Relaxed structures: Pb3Sn2S2Se3

In Pb3Sn2S2Se3, every Sn atom was replaced by Zn, Ge or Cd. Each began in the structure of Pb3Sn2S2Se3, and the atoms and the lattice relaxed within its symmetry.

Pb3Sn2S2Se3 (R3m), relaxed in vdW-DF3-opt1 (Quantum ESPRESSO):
{"group": "R3m", "cell": {"a": 4.234, "c": 51.867}, "sites": [["Pb", "3a", 0, 0, 0.0013], ["Pb", "3a", 0, 0, 0.1977], ["Pb", "3a", 0, 0, 0.3995], ["S", "3a", 0, 0, 0.4988], ["S", "3a", 0, 0, 0.7006], ["Se", "3a", 0, 0, 0.1017], ["Se", "3a", 0, 0, 0.2996], ["Se", "3a", 0, 0, 0.8999], ["Sn", "3a", 0, 0, 0.5995], ["Sn", "3a", 0, 0, 0.8013]]}

Pb3Sn2S2Se3 (R3m), relaxed in LC-ωPBE (our DFT code):
{"group": "R3m", "cell": {"a": 4.2, "c": 54.458}, "sites": [["Pb", "3a", 0, 0, 0.0021], ["Pb", "3a", 0, 0, 0.6035], ["Pb", "3a", 0, 0, 0.805], ["S", "3a", 0, 0, 0.2963], ["S", "3a", 0, 0, 0.4977], ["Se", "3a", 0, 0, 0.0973], ["Se", "3a", 0, 0, 0.6977], ["Se", "3a", 0, 0, 0.8958], ["Sn", "3a", 0, 0, 0.2015], ["Sn", "3a", 0, 0, 0.4031]]}

Pb3Sn2S2Se3 (R3m), relaxed in LDA (CP2K):
{"group": "R3m", "cell": {"a": 4.159, "c": 50.937}, "sites": [["Pb", "3a", 0, 0, 0.6004], ["Pb", "3a", 0, 0, 0.8019], ["Pb", "3a", 0, 0, 0.9983], ["S", "3a", 0, 0, 0.2996], ["S", "3a", 0, 0, 0.5014], ["Se", "3a", 0, 0, 0.1004], ["Se", "3a", 0, 0, 0.7004], ["Se", "3a", 0, 0, 0.8988], ["Sn", "3a", 0, 0, 0.1986], ["Sn", "3a", 0, 0, 0.4002]]}

Pb3Zn2S2Se3 (R3m), unstable to distortion according to a learned potential, relaxed in PBEsol (our DFT code) (doubtful: this method may have relaxed the cell to another structure than the given one):
{"group": "R3m", "cell": {"a": 3.995, "c": 49.875}, "sites": [["Pb", "3a", 0, 0, 0.1978], ["Pb", "3a", 0, 0, 0.4026], ["Pb", "3a", 0, 0, 0.9982], ["S", "3a", 0, 0, 0.4951], ["S", "3a", 0, 0, 0.7006], ["Se", "3a", 0, 0, 0.1089], ["Se", "3a", 0, 0, 0.2923], ["Se", "3a", 0, 0, 0.904], ["Zn", "3a", 0, 0, 0.5979], ["Zn", "3a", 0, 0, 0.8025]]}

Pb3Zn2S2Se3 (R3m), unstable to distortion according to a learned potential, relaxed in r2SCAN+rVV10 (our DFT code):
{"group": "R3m", "cell": {"a": 4.015, "c": 51.261}, "sites": [["Pb", "3a", 0, 0, 0.0036], ["Pb", "3a", 0, 0, 0.5992], ["Pb", "3a", 0, 0, 0.8038], ["S", "3a", 0, 0, 0.2972], ["S", "3a", 0, 0, 0.502], ["Se", "3a", 0, 0, 0.0935], ["Se", "3a", 0, 0, 0.705], ["Se", "3a", 0, 0, 0.8889], ["Zn", "3a", 0, 0, 0.2013], ["Zn", "3a", 0, 0, 0.4055]]}

Pb3Zn2S2Se3 (R3m), unstable to distortion according to a learned potential, relaxed in HSE06 (our DFT code):
{"group": "R3m", "cell": {"a": 4.052, "c": 53.953}, "sites": [["Pb", "3a", 0, 0, 0.1948], ["Pb", "3a", 0, 0, 0.3989], ["Pb", "3a", 0, 0, 0.9949], ["S", "3a", 0, 0, 0.5007], ["S", "3a", 0, 0, 0.7049], ["Se", "3a", 0, 0, 0.1129], ["Se", "3a", 0, 0, 0.2977], ["Se", "3a", 0, 0, 0.9087], ["Zn", "3a", 0, 0, 0.5913], ["Zn", "3a", 0, 0, 0.7952]]}

Pb3Zn2S2Se3 (R3m), unstable to distortion according to a learned potential, relaxed in LC-ωPBE (our DFT code):
{"group": "R3m", "cell": {"a": 3.985, "c": 57.012}, "sites": [["Pb", "3a", 0, 0, 0.0065], ["Pb", "3a", 0, 0, 0.6017], ["Pb", "3a", 0, 0, 0.806], ["S", "3a", 0, 0, 0.2932], ["S", "3a", 0, 0, 0.4976], ["Se", "3a", 0, 0, 0.0897], ["Se", "3a", 0, 0, 0.7009], ["Se", "3a", 0, 0, 0.8854], ["Zn", "3a", 0, 0, 0.2074], ["Zn", "3a", 0, 0, 0.4115]]}

Pb3Ge2S2Se3 (R3m), unstable to distortion according to a learned potential, relaxed in PBEsol (our DFT code):
{"group": "R3m", "cell": {"a": 4.089, "c": 50.771}, "sites": [["Ge", "3a", 0, 0, 0.1984], ["Ge", "3a", 0, 0, 0.4021], ["Pb", "3a", 0, 0, 0.0015], ["Pb", "3a", 0, 0, 0.5994], ["Pb", "3a", 0, 0, 0.803], ["S", "3a", 0, 0, 0.2986], ["S", "3a", 0, 0, 0.5023], ["Se", "3a", 0, 0, 0.0972], ["Se", "3a", 0, 0, 0.7039], ["Se", "3a", 0, 0, 0.8935]]}

Pb3Ge2S2Se3 (R3m), unstable to distortion according to a learned potential, relaxed in r2SCAN+rVV10 (our DFT code):
{"group": "R3m", "cell": {"a": 4.109, "c": 51.734}, "sites": [["Ge", "3a", 0, 0, 0.597], ["Ge", "3a", 0, 0, 0.8005], ["Pb", "3a", 0, 0, 0.1961], ["Pb", "3a", 0, 0, 0.3995], ["Pb", "3a", 0, 0, 0.9974], ["S", "3a", 0, 0, 0.499], ["S", "3a", 0, 0, 0.7024], ["Se", "3a", 0, 0, 0.1072], ["Se", "3a", 0, 0, 0.2973], ["Se", "3a", 0, 0, 0.9037]]}

Pb3Ge2S2Se3 (R3m), unstable to distortion according to a learned potential, relaxed in HSE06 (our DFT code):
{"group": "R3m", "cell": {"a": 4.125, "c": 52.388}, "sites": [["Ge", "3a", 0, 0, 0.1999], ["Ge", "3a", 0, 0, 0.4034], ["Pb", "3a", 0, 0, 0.0032], ["Pb", "3a", 0, 0, 0.6011], ["Pb", "3a", 0, 0, 0.8044], ["S", "3a", 0, 0, 0.2971], ["S", "3a", 0, 0, 0.5004], ["Se", "3a", 0, 0, 0.0958], ["Se", "3a", 0, 0, 0.7022], ["Se", "3a", 0, 0, 0.8925]]}

Pb3Ge2S2Se3 (R3m), unstable to distortion according to a learned potential, relaxed in LC-ωPBE (our DFT code):
{"group": "R3m", "cell": {"a": 4.056, "c": 54.499}, "sites": [["Ge", "3a", 0, 0, 0.201], ["Ge", "3a", 0, 0, 0.4044], ["Pb", "3a", 0, 0, 0.0047], ["Pb", "3a", 0, 0, 0.6025], ["Pb", "3a", 0, 0, 0.8056], ["S", "3a", 0, 0, 0.2958], ["S", "3a", 0, 0, 0.4989], ["Se", "3a", 0, 0, 0.0947], ["Se", "3a", 0, 0, 0.7009], ["Se", "3a", 0, 0, 0.8915]]}

Pb3Cd2S2Se3 (R3m), relaxed in PBEsol (our DFT code):
{"group": "R3m", "cell": {"a": 4.128, "c": 50.305}, "sites": [["Cd", "3a", 0, 0, 0.599], ["Cd", "3a", 0, 0, 0.8022], ["Pb", "3a", 0, 0, 0.198], ["Pb", "3a", 0, 0, 0.4013], ["Pb", "3a", 0, 0, 0.9999], ["S", "3a", 0, 0, 0.4966], ["S", "3a", 0, 0, 0.7004], ["Se", "3a", 0, 0, 0.1052], ["Se", "3a", 0, 0, 0.2956], ["Se", "3a", 0, 0, 0.9018]]}

Pb3Cd2S2Se3 (R3m), relaxed in vdW-DF3-opt1 (Quantum ESPRESSO):
{"group": "R3m", "cell": {"a": 4.141, "c": 50.488}, "sites": [["Cd", "3a", 0, 0, 0.1978], ["Cd", "3a", 0, 0, 0.401], ["Pb", "3a", 0, 0, 0], ["Pb", "3a", 0, 0, 0.5988], ["Pb", "3a", 0, 0, 0.802], ["S", "3a", 0, 0, 0.2996], ["S", "3a", 0, 0, 0.5033], ["Se", "3a", 0, 0, 0.0983], ["Se", "3a", 0, 0, 0.7042], ["Se", "3a", 0, 0, 0.895]]}

Pb3Cd2S2Se3 (R3m), relaxed in r2SCAN+rVV10 (our DFT code):
{"group": "R3m", "cell": {"a": 4.145, "c": 50.774}, "sites": [["Cd", "3a", 0, 0, 0.1978], ["Cd", "3a", 0, 0, 0.401], ["Pb", "3a", 0, 0, 0.0001], ["Pb", "3a", 0, 0, 0.5987], ["Pb", "3a", 0, 0, 0.8019], ["S", "3a", 0, 0, 0.2996], ["S", "3a", 0, 0, 0.5033], ["Se", "3a", 0, 0, 0.0983], ["Se", "3a", 0, 0, 0.7043], ["Se", "3a", 0, 0, 0.895]]}

Pb3Cd2S2Se3 (R3m), relaxed in HSE06 (our DFT code):
{"group": "R3m", "cell": {"a": 4.168, "c": 50.962}, "sites": [["Cd", "3a", 0, 0, 0.1978], ["Cd", "3a", 0, 0, 0.4009], ["Pb", "3a", 0, 0, 0.0001], ["Pb", "3a", 0, 0, 0.5987], ["Pb", "3a", 0, 0, 0.8019], ["S", "3a", 0, 0, 0.2997], ["S", "3a", 0, 0, 0.5033], ["Se", "3a", 0, 0, 0.0983], ["Se", "3a", 0, 0, 0.7042], ["Se", "3a", 0, 0, 0.8951]]}

Pb3Cd2S2Se3 (R3m), relaxed in LC-ωPBE (our DFT code):
{"group": "R3m", "cell": {"a": 4.126, "c": 50.632}, "sites": [["Cd", "3a", 0, 0, 0.1971], ["Cd", "3a", 0, 0, 0.4005], ["Pb", "3a", 0, 0, 0], ["Pb", "3a", 0, 0, 0.5981], ["Pb", "3a", 0, 0, 0.8015], ["S", "3a", 0, 0, 0.3001], ["S", "3a", 0, 0, 0.5038], ["Se", "3a", 0, 0, 0.0987], ["Se", "3a", 0, 0, 0.7051], ["Se", "3a", 0, 0, 0.8951]]}

Pb3Cd2S2Se3 (R3m), relaxed in LDA (CP2K):
{"group": "R3m", "cell": {"a": 4.09, "c": 49.572}, "sites": [["Cd", "3a", 0, 0, 0.198], ["Cd", "3a", 0, 0, 0.4008], ["Pb", "3a", 0, 0, 0.599], ["Pb", "3a", 0, 0, 0.8019], ["Pb", "3a", 0, 0, 0.9997], ["S", "3a", 0, 0, 0.2996], ["S", "3a", 0, 0, 0.5032], ["Se", "3a", 0, 0, 0.0985], ["Se", "3a", 0, 0, 0.7038], ["Se", "3a", 0, 0, 0.8955]]}

Pb3Zn2S2Se3 (R3m), held on the lattice of Pb3Sn2S2Se3, relaxed in r2SCAN (our DFT code):
{"group": "R3m", "cell": {"a": 4.267, "c": 52.259}, "sites": [["Pb", "3a", 0, 0, 0.1943], ["Pb", "3a", 0, 0, 0.3985], ["Pb", "3a", 0, 0, 0.995], ["S", "3a", 0, 0, 0.5017], ["S", "3a", 0, 0, 0.7058], ["Se", "3a", 0, 0, 0.1135], ["Se", "3a", 0, 0, 0.2991], ["Se", "3a", 0, 0, 0.9093], ["Zn", "3a", 0, 0, 0.5894], ["Zn", "3a", 0, 0, 0.7933]]}

Pb3Zn2S2Se3 (R3m), held on the lattice of Pb3Sn2S2Se3, relaxed in PBEsol (our DFT code):
{"group": "R3m", "cell": {"a": 4.213, "c": 51.62}, "sites": [["Pb", "3a", 0, 0, 0.1948], ["Pb", "3a", 0, 0, 0.3988], ["Pb", "3a", 0, 0, 0.9953], ["S", "3a", 0, 0, 0.5008], ["S", "3a", 0, 0, 0.7048], ["Se", "3a", 0, 0, 0.113], ["Se", "3a", 0, 0, 0.2978], ["Se", "3a", 0, 0, 0.9088], ["Zn", "3a", 0, 0, 0.591], ["Zn", "3a", 0, 0, 0.7948]]}

Pb3Zn2S2Se3 (R3m), held on the lattice of Pb3Sn2S2Se3, relaxed in r2SCAN+rVV10 (our DFT code):
{"group": "R3m", "cell": {"a": 4.242, "c": 51.966}, "sites": [["Pb", "3a", 0, 0, 0.1946], ["Pb", "3a", 0, 0, 0.3988], ["Pb", "3a", 0, 0, 0.9952], ["S", "3a", 0, 0, 0.5013], ["S", "3a", 0, 0, 0.7054], ["Se", "3a", 0, 0, 0.1132], ["Se", "3a", 0, 0, 0.2985], ["Se", "3a", 0, 0, 0.909], ["Zn", "3a", 0, 0, 0.5901], ["Zn", "3a", 0, 0, 0.794]]}

Pb3Zn2S2Se3 (R3m), held on the lattice of Pb3Sn2S2Se3, relaxed in HSE06 (our DFT code):
{"group": "R3m", "cell": {"a": 4.261, "c": 52.251}, "sites": [["Pb", "3a", 0, 0, 0.1943], ["Pb", "3a", 0, 0, 0.3983], ["Pb", "3a", 0, 0, 0.995], ["S", "3a", 0, 0, 0.5019], ["S", "3a", 0, 0, 0.7058], ["Se", "3a", 0, 0, 0.1133], ["Se", "3a", 0, 0, 0.2992], ["Se", "3a", 0, 0, 0.9092], ["Zn", "3a", 0, 0, 0.5896], ["Zn", "3a", 0, 0, 0.7934]]}

Pb3Zn2S2Se3 (R3m), held on the lattice of Pb3Sn2S2Se3, relaxed in LC-ωPBE (our DFT code):
{"group": "R3m", "cell": {"a": 4.2, "c": 54.455}, "sites": [["Pb", "3a", 0, 0, 0.006], ["Pb", "3a", 0, 0, 0.602], ["Pb", "3a", 0, 0, 0.8062], ["S", "3a", 0, 0, 0.2924], ["S", "3a", 0, 0, 0.4966], ["Se", "3a", 0, 0, 0.0897], ["Se", "3a", 0, 0, 0.6996], ["Se", "3a", 0, 0, 0.8854], ["Zn", "3a", 0, 0, 0.2091], ["Zn", "3a", 0, 0, 0.4131]]}
